Relaxed structures: YbSb2O4Br

In YbSb2O4Br, a fraction x of the Br atoms was replaced by Cl. Every composition used one cell of 16 atoms with 2 of these sites, and the atoms and the lattice relaxed.

YbSb2O4Br (P4/mmm), relaxed in r2SCAN (VASP):
{"group": "P4/mmm", "cell": {"a": 3.723, "c": 9.082}, "sites": [["Br", "1b", 0, 0, 0.5], ["O", "4i", 0, 0.5, 0.1582], ["Sb", "2h", 0.5, 0.5, 0.2599], ["Yb", "1a", 0, 0, 0]]}

YbSb2O4Br (P4/mmm), relaxed in PBEsol (VASP):
{"group": "P4/mmm", "cell": {"a": 3.714, "c": 8.944}, "sites": [["Br", "1b", 0, 0, 0.5], ["O", "4i", 0, 0.5, 0.1593], ["Sb", "2h", 0.5, 0.5, 0.2642], ["Yb", "1a", 0, 0, 0]]}

Yb2Sb4O8BrCl (I4/mmm), relaxed in PBEsol (VASP):
{"group": "I4/mmm", "cell": {"a": 5.241, "c": 17.692}, "sites": [["Br", "2b", 0, 0, 0.5], ["Cl", "2a", 0, 0, 0], ["O", "16m", 0.25, 0.25, 0.3304], ["Sb", "8g", 0, 0.5, 0.1163], ["Yb", "4e", 0, 0, 0.25]]}

YbSb2O4Cl (P4/mmm), relaxed in r2SCAN (VASP):
{"group": "P4/mmm", "cell": {"a": 3.707, "c": 8.866}, "sites": [["Cl", "1b", 0, 0, 0.5], ["O", "4i", 0, 0.5, 0.1619], ["Sb", "2h", 0.5, 0.5, 0.2671], ["Yb", "1a", 0, 0, 0]]}

YbSb2O4Cl (P4/mmm), relaxed in PBEsol (VASP):
{"group": "P4/mmm", "cell": {"a": 3.703, "c": 8.707}, "sites": [["Cl", "1b", 0, 0, 0.5], ["O", "4i", 0, 0.5, 0.1631], ["Sb", "2h", 0.5, 0.5, 0.2718], ["Yb", "1a", 0, 0, 0]]}
